Computed properties of CsBiH (C2/m)

This crystal was modelled from CsAsH (C2/m) by replacing As by Bi.

How was it computed?
We optimised the atoms and lattice with plane-wave r2SCAN in VASP, keeping the symmetry. For comparison we relaxed it with the hybrid HSE06 (VASP) and PBEsol (VASP).

Computing times, on virtual CPUs of a shared AMD EPYC server
Method | k-points | One run
r2SCAN (VASP) | 5×5×5 | not given
r2SCAN (GPAW) | 5×5×5 | 3.1 min on 8 CPUs
PBEsol (VASP) | 5×5×5 | not given
SCAN (VASP) | 5×5×5 | not given
TASK (GPAW) | 5×5×5 | 5.6 min on 2 CPUs
r2SCAN50 (VASP) | 3×3×3 | not given
HSE06 (VASP) | 3×3×3 | not given
One run is the wall time to compute the 6-atom cell from scratch, at fixed geometry with those k-points, plus any analysis of its bands, orbitals and charges, which differs between methods. Semilocal runs correct the energies, forces and stresses of HSE06 (VASP) for a coarse k-mesh, and a single run's time leaves them out.

Spin-orbit coupling is left out of the properties listed below, though the crystal holds Bi. The HSE06 k-mesh is coarse, which can put its gap about 0.05 eV off.

What does the calculation predict?
Property | r2SCAN | HSE06 | PBEsol
Band gap (eV) | 0.28 | 0.54 | 0.00
Formation energy (eV/atom) | −0.260 | −0.204 | −0.176
Volume per atom (Å³) | 37.45 | 38.30 | 34.47
Bulk modulus (GPa) | 9 | n/a | n/a
Harmonic-mean electron mass (m_e) | n/a | 0.387 | n/a
Harmonic-mean hole mass (m_e) | n/a | 0.39 | n/a

r2SCAN50 typically makes a semiconductor's gap 2.2 eV too wide. The hybrid r2SCAN50 in the program VASP disagrees on the band gap, giving 2.44 eV. TASK in the program GPAW disagrees on the harmonic-mean electron mass, giving 0.703 m_e.

What is known of its stability?
At 0 K, PBEsol finds almost no stiffness against one strain.

Where are the atoms?
The crystal is monoclinic (C2/m). Its primitive cell in POSCAR format:
CsBiH
1.0
6.8306 -3.0561 0.0958
6.8306 3.0561 0.0958
0.0645 0 5.3828
H Bi Cs
2 2 2
Direct
0.3295 0.3295 0.961
0.6705 0.6705 0.039
0.4209 0.4209 0.2037
0.5791 0.5791 0.7963
0.1286 0.1286 0.2637
0.8714 0.8714 0.7363

Cs has 3 H at 3.16 to 3.33 Å.